Relaxed structures: BaSrCuO3

Biaxial strain was applied to BaSrCuO3 in the (001) plane. Positive strain is tensile. Indices refer to the conventional cell of the ordered crystal (Imm2). The atoms and the rest of the lattice relaxed, so that the only stress is the imposed one.

BaSrCuO3 (Imm2), -0.75% biaxial strain in the (001) plane, relaxed in PBEsol (VASP):
{"group": "Imm2", "cell": {"a": 3.633, "b": 3.998, "c": 12.812}, "sites": [["Ba", "2b", 0, 0.5, 0.6473], ["Cu", "2b", 0, 0.5, 0.9999], ["O", "2a", 0, 0, 0.9933], ["O", "2b", 0, 0.5, 0.1528], ["O", "2b", 0, 0.5, 0.8512], ["Sr", "2b", 0, 0.5, 0.3556]]}

BaSrCuO3 (Imm2), -1.5% biaxial strain in the (001) plane, relaxed in PBEsol (VASP):
{"group": "Imm2", "cell": {"a": 3.606, "b": 3.968, "c": 12.88}, "sites": [["Ba", "2b", 0, 0.5, 0.6475], ["Cu", "2b", 0, 0.5, 0.9997], ["O", "2a", 0, 0, 0.9934], ["O", "2b", 0, 0.5, 0.1524], ["O", "2b", 0, 0.5, 0.8512], ["Sr", "2b", 0, 0.5, 0.3557]]}

BaSrCuO3 (Imm2), -2.25% biaxial strain in the (001) plane, relaxed in PBEsol (VASP):
{"group": "Imm2", "cell": {"a": 3.578, "b": 3.938, "c": 12.954}, "sites": [["Ba", "2b", 0, 0.5, 0.6478], ["Cu", "2b", 0, 0.5, 0.9996], ["O", "2a", 0, 0, 0.9934], ["O", "2b", 0, 0.5, 0.152], ["O", "2b", 0, 0.5, 0.8513], ["Sr", "2b", 0, 0.5, 0.3559]]}

BaSrCuO3 (Imm2), -2.25% biaxial strain in the (001) plane, other dimensions held, relaxed in PBEsol (VASP):
{"group": "Imm2", "cell": {"a": 3.578, "b": 3.938, "c": 12.746}, "sites": [["Ba", "2b", 0, 0.5, 0.6476], ["Cu", "2b", 0, 0.5, 0], ["O", "2a", 0, 0, 0.9932], ["O", "2b", 0, 0.5, 0.1536], ["O", "2b", 0, 0.5, 0.8507], ["Sr", "2b", 0, 0.5, 0.3549]]}
